Relaxed structures: Zr2CN

In Zr2CN, one N atom in 8 was replaced by O, P or S. All runs used one cell of 32 atoms, in which the atoms and the lattice relaxed.

O substituting for N in Zr2CN (P-6m2), 1 in 8, relaxed in PBEsol (Quantum ESPRESSO):
{"group": "P3m1", "cell": {"a": 6.429, "c": 10.975}, "sites": [["C", "1a", 0, 0, 0.3724], ["C", "1a", 0, 0, 0.6301], ["C", "3d", 0.0008, 0.5004, 0.6271], ["C", "3d", 0.5001, 0.0002, 0.3727], ["N", "1a", 0, 0, 0.1181], ["N", "3d", 0.0003, 0.5001, 0.8795], ["N", "3d", 0.5007, 0.0014, 0.1219], ["O", "1a", 0, 0, 0.8802], ["Zr", "1b", "1/3", "2/3", 0.4982], ["Zr", "1b", "1/3", "2/3", 0.9987], ["Zr", "1c", "2/3", "1/3", 0.2534], ["Zr", "1c", "2/3", "1/3", 0.7475], ["Zr", "3d", 0.1667, 0.3333, 0.2521], ["Zr", "3d", 0.1687, 0.3374, 0.7444], ["Zr", "3d", 0.3331, 0.1665, 0.4987], ["Zr", "3d", 0.3386, 0.1693, 0.0042]]}

P substituting for N in Zr2CN (P-6m2), 1 in 8, relaxed in PBEsol (Quantum ESPRESSO):
{"group": "P3m1", "cell": {"a": 6.503, "c": 11.061}, "sites": [["C", "1a", 0, 0, 0.3736], ["C", "1a", 0, 0, 0.6261], ["C", "3d", 0.5002, 0.0004, 0.373], ["C", "3d", 0.5022, 0.0044, 0.6235], ["N", "1a", 0, 0, 0.1261], ["N", "3d", 0.0006, 0.5003, 0.8802], ["N", "3d", 0.0069, 0.5034, 0.125], ["P", "1a", 0, 0, 0.8764], ["Zr", "1b", "1/3", "2/3", 0.4947], ["Zr", "1b", "1/3", "2/3", 0.9957], ["Zr", "1c", "2/3", "1/3", 0.2575], ["Zr", "1c", "2/3", "1/3", 0.7464], ["Zr", "3d", 0.166, 0.332, 0.2535], ["Zr", "3d", 0.1744, 0.3487, 0.7384], ["Zr", "3d", 0.3322, 0.1661, 0.4983], ["Zr", "3d", 0.3525, 0.1762, 0.0094]]}

S substituting for N in Zr2CN (P-6m2), 1 in 8, relaxed in PBEsol (Quantum ESPRESSO):
{"group": "P3m1", "cell": {"a": 6.487, "c": 11.088}, "sites": [["C", "1a", 0, 0, 0.3727], ["C", "1a", 0, 0, 0.6253], ["C", "3d", 0.5002, 0.0003, 0.3731], ["C", "3d", 0.5014, 0.0029, 0.6237], ["N", "1a", 0, 0, 0.1245], ["N", "3d", 0.0002, 0.5001, 0.8807], ["N", "3d", 0.0042, 0.5021, 0.1255], ["S", "1a", 0, 0, 0.8776], ["Zr", "1b", "1/3", "2/3", 0.4938], ["Zr", "1b", "1/3", "2/3", 0.9964], ["Zr", "1c", "2/3", "1/3", 0.2572], ["Zr", "1c", "2/3", "1/3", 0.7464], ["Zr", "3d", 0.1662, 0.3324, 0.2532], ["Zr", "3d", 0.1736, 0.3473, 0.7364], ["Zr", "3d", 0.3324, 0.1662, 0.4969], ["Zr", "3d", 0.3515, 0.1758, 0.0124]]}
